Ni2AlSe2 (I4/mmm)

Ni2AlSe2 was built from Ni2TlSe2 (I4/mmm) by replacing Tl by Al.

How was it computed?
VASP relaxed the cell in PBE, with PBE PAW potentials (Al, Ni, Se), a 450 eV cutoff, Gaussian smearing of 0.1 eV. A copy was also relaxed with the machine-learned potential SevenNet-l3i5.

Computing times, on virtual CPUs of a shared server
Method | k-points | One run
PBE (VASP) | 10×10×10 | 56 s on 1 CPU
LAK (VASP) | 10×10×10 | 6.3 min on 1 CPU
SevenNet-l3i5 | n/a | under 1 s on 1 CPU
One run is the wall time to compute the 5-atom cell from scratch, at fixed geometry with those k-points, plus any analysis of its bands, orbitals and charges, which differs between methods.

A machine-learned potential finds that this structure, once disturbed, distorts and gains at least 231 meV per atom. The properties listed below are for a state with no moment on Ni. The plasma energy is the unscreened one, from the bands' slopes on the Fermi surface, which was sampled on a fine grid of its own, and not on the k-mesh. It is not the plasmon's energy, which is shifted by transitions between bands. Among metals that have been measured, Drude fits to optical data mostly come within 10% of such values for simple and noble metals. They are up to about 40% lower for transition metals and their compounds, and lower still for strongly correlated ones. The mean over directions is a root mean square. The product ρλ of resistivity and mean free path follows from the Fermi surface alone, which was sampled on a fine grid of its own, and not on the k-mesh. It assumes one mean free path λ for all electrons, and gives neither ρ nor λ by itself. The smaller it is, the less resistivity a thin film's or wire's surfaces add. As a guide to real films it is rough: among metals that have been measured, fits to resistivity against thickness match it for some, and are larger for most, at times tenfold. The mean over directions is a harmonic one.

Where are the atoms?
{"space_group": "I4/mmm (No. 139)", "abc_angstrom": [3.702, 3.702, 12.911], "angles": [90, 90, 90], "sites": [["Ni", "4d", 0, 0.5, 0.25], ["Se", "4e", 0, 0, 0.3661], ["Al", "2a", 0, 0, 0]]}

What does the calculation predict?
Property | PBE | SevenNet-l3i5
Formation energy (eV/atom) | −0.064 | −0.095
Volume per atom (Å³) | 17.70 | 17.01
Drude plasma energy (mean over directions), in eV | 4.16 | n/a
Resistivity times mean free path, ρλ (mean over directions), in 10⁻¹⁶ Ω m² | 10.7 | n/a

It has no band gap in PBE, and the states at the Fermi level are mainly Ni d.

What is known of its stability?
At 0 K, PBE in the program GPAW finds it unstable, with imaginary vibration at the zone centre (down to 50i cm⁻¹).